Relaxed structures: Cd3S2Te

In Cd3S2Te, every Cd atom was replaced by Zn or Hg. Each began in the structure of Cd3S2Te, and the atoms and the lattice relaxed within its symmetry.

Cd3S2Te (P3m1), relaxed in PBEsol (VASP):
{"group": "P3m1", "cell": {"a": 4.271, "c": 10.526}, "sites": [["Cd", "1a", 0, 0, 0.0225], ["Cd", "1b", "1/3", "2/3", 0.3337], ["Cd", "1c", "2/3", "1/3", 0.6417], ["S", "1b", "1/3", "2/3", 0.0929], ["S", "1c", "2/3", "1/3", 0.4033], ["Te", "1a", 0, 0, 0.7559]]}

Cd3S2Te (P3m1), relaxed in WC (Quantum ESPRESSO):
{"group": "P3m1", "cell": {"a": 4.268, "c": 10.514}, "sites": [["Cd", "1a", 0, 0, 0.0225], ["Cd", "1b", "1/3", "2/3", 0.3338], ["Cd", "1c", "2/3", "1/3", 0.6417], ["S", "1b", "1/3", "2/3", 0.0929], ["S", "1c", "2/3", "1/3", 0.4032], ["Te", "1a", 0, 0, 0.7559]]}

Cd3S2Te (P3m1), relaxed in LDA (SIESTA):
{"group": "P3m1", "cell": {"a": 4.194, "c": 10.384}, "sites": [["Cd", "1a", 0, 0, 0.024], ["Cd", "1b", "1/3", "2/3", 0.3335], ["Cd", "1c", "2/3", "1/3", 0.6399], ["S", "1b", "1/3", "2/3", 0.0932], ["S", "1c", "2/3", "1/3", 0.4024], ["Te", "1a", 0, 0, 0.7571]]}

Zn3S2Te (P3m1), relaxed in PBEsol (VASP):
{"group": "P3m1", "cell": {"a": 3.96, "c": 9.717}, "sites": [["S", "1b", "1/3", "2/3", 0.0941], ["S", "1c", "2/3", "1/3", 0.4038], ["Te", "1a", 0, 0, 0.7541], ["Zn", "1a", 0, 0, 0.0235], ["Zn", "1b", "1/3", "2/3", 0.3338], ["Zn", "1c", "2/3", "1/3", 0.6406]]}

Zn3S2Te (P3m1), relaxed in WC (Quantum ESPRESSO):
{"group": "P3m1", "cell": {"a": 3.964, "c": 9.719}, "sites": [["S", "1b", "1/3", "2/3", 0.094], ["S", "1c", "2/3", "1/3", 0.4041], ["Te", "1a", 0, 0, 0.7539], ["Zn", "1a", 0, 0, 0.023], ["Zn", "1b", "1/3", "2/3", 0.334], ["Zn", "1c", "2/3", "1/3", 0.6411]]}

Zn3S2Te (P3m1), relaxed in LDA (SIESTA):
{"group": "P3m1", "cell": {"a": 3.91, "c": 9.584}, "sites": [["S", "1b", "1/3", "2/3", 0.094], ["S", "1c", "2/3", "1/3", 0.4016], ["Te", "1a", 0, 0, 0.7553], ["Zn", "1a", 0, 0, 0.0267], ["Zn", "1b", "1/3", "2/3", 0.3343], ["Zn", "1c", "2/3", "1/3", 0.6382]]}

Hg3S2Te (P3m1), relaxed in PBEsol (VASP):
{"group": "P3m1", "cell": {"a": 4.304, "c": 10.62}, "sites": [["Hg", "1a", 0, 0, 0.0209], ["Hg", "1b", "1/3", "2/3", 0.334], ["Hg", "1c", "2/3", "1/3", 0.6417], ["S", "1b", "1/3", "2/3", 0.0928], ["S", "1c", "2/3", "1/3", 0.4048], ["Te", "1a", 0, 0, 0.7558]]}

Hg3S2Te (P3m1), relaxed in WC (Quantum ESPRESSO):
{"group": "P3m1", "cell": {"a": 4.297, "c": 10.61}, "sites": [["Hg", "1a", 0, 0, 0.0212], ["Hg", "1b", "1/3", "2/3", 0.3339], ["Hg", "1c", "2/3", "1/3", 0.6413], ["S", "1b", "1/3", "2/3", 0.0928], ["S", "1c", "2/3", "1/3", 0.4046], ["Te", "1a", 0, 0, 0.7561]]}

Hg3S2Te (P3m1), relaxed in LDA (SIESTA):
{"group": "P3m1", "cell": {"a": 4.234, "c": 10.333}, "sites": [["Hg", "1a", 0, 0, 0.0229], ["Hg", "1b", "1/3", "2/3", 0.3349], ["Hg", "1c", "2/3", "1/3", 0.6427], ["S", "1b", "1/3", "2/3", 0.0911], ["S", "1c", "2/3", "1/3", 0.4031], ["Te", "1a", 0, 0, 0.7553]]}

Hg3S2Te (P3m1), held on the lattice of Cd3S2Te, relaxed in PBEsol (VASP):
{"group": "P3m1", "cell": {"a": 4.271, "c": 10.526}, "sites": [["Hg", "1a", 0, 0, 0.0216], ["Hg", "1b", "1/3", "2/3", 0.3345], ["Hg", "1c", "2/3", "1/3", 0.6413], ["S", "1b", "1/3", "2/3", 0.0925], ["S", "1c", "2/3", "1/3", 0.4039], ["Te", "1a", 0, 0, 0.7562]]}

Hg3S2Te (P3m1), held on the lattice of Cd3S2Te, relaxed in WC (Quantum ESPRESSO):
{"group": "P3m1", "cell": {"a": 4.268, "c": 10.514}, "sites": [["Hg", "1a", 0, 0, 0.022], ["Hg", "1b", "1/3", "2/3", 0.3345], ["Hg", "1c", "2/3", "1/3", 0.641], ["S", "1b", "1/3", "2/3", 0.0925], ["S", "1c", "2/3", "1/3", 0.4036], ["Te", "1a", 0, 0, 0.7565]]}
